Trigonal Co2Pd7 from first principles

This crystal was derived from Co2Ni7 (P-31m) by replacing Ni by Pt, then replacing Pt by Pd.

Method
VASP relaxed the cell in PBEsol, with PBE PAW potentials (Co, Pd), a 500 eV cutoff, Gaussian smearing of 0.1 eV. A copy was also relaxed with the machine-learned potential MACE-MPA-0.

Computing times, on virtual CPUs of a shared Intel Xeon server
Method | k-points | One run
PBEsol (VASP) | 8×8×5 | not given
r2SCAN (GPAW) | 8×8×5 | 12 min on 8 CPUs
SCAN+rVV10 (VASP) | 8×8×5 | not given
MACE-MPA-0 | n/a | under 1 s on 1 CPU
PBEsol+DMFT (w2dynamics) | 10×10×6 | not given
One run is the wall time to compute the 9-atom cell from scratch, at fixed geometry with those k-points, plus any analysis of its bands, orbitals and charges, which differs between methods. DMFT's k-points and times are for primitive cells, which can have fewer atoms, and one run covers its bands and all the iterations of its loop.

The anisotropy is the energy with the spins across an axis, as a mean over such directions, less that with them along it. Here that axis is the crystal's main axis of symmetry. It is the spin-orbit part alone, with no dipolar or shape energy, for a perfectly ordered crystal at 0 K, from the magnetic force theorem on a finer k-mesh than the one listed (in the first method, 16×16×10). In tests on 17 metals, PBEsol gave the measured sign for 16, but came within a factor of two for only 10. Bulk Co2Pd7 was computed with parallel spins. At its relaxed geometry under PBEsol, one antiparallel start ends about 230 meV per magnetic atom higher, and no other order was tried.

Structure
The crystal is trigonal (P-31m). Its primitive cell in POSCAR format:
Co2Pd7
1.0
4.682 0 0
-2.341 4.0548 0
0 0 6.5476
Co Pd
2 7
Direct
0.3333 0.6667 0
0.6667 0.3333 0
0 0 0
0.3387 0 0.3244
0.6613 0 0.6756
0 0.3387 0.3244
0 0.6613 0.6756
0.6613 0.6613 0.3244
0.3387 0.3387 0.6756

Properties
Property | Method and value
Formation energy (eV/atom) | PBEsol gives 0.035, MACE-MPA-0 gives 0.022
Spin moment per atom (μB) | PBEsol gives 0.72
Volume per atom (Å³) | PBEsol gives 13.81, MACE-MPA-0 gives 14.60
Magnetocrystalline anisotropy (positive for an easy axis), in meV/atom | PBEsol gives 0.116

It has no band gap in PBEsol, and the states at the Fermi level are mainly Pd d and Co d. Dynamical mean-field theory (PBEsol+DMFT in w2dynamics; U = 7.3 eV and J = 0.88 eV on Co d; U = 5.1 eV and J = 0.7 eV on Pd d) describes the paramagnet at 600 K. Such results depend on U and J. The paramagnet is a bad metal, in which d electrons of Co scatter too strongly to form quasiparticles, so it has no mass enhancement. It has unscreened d moments of up to 1.9 μB.

Stability
At 0 K, MACE-MPA-0 finds no imaginary vibration in a supercell of 72 atoms. In PBEsol it is unstable against its elements.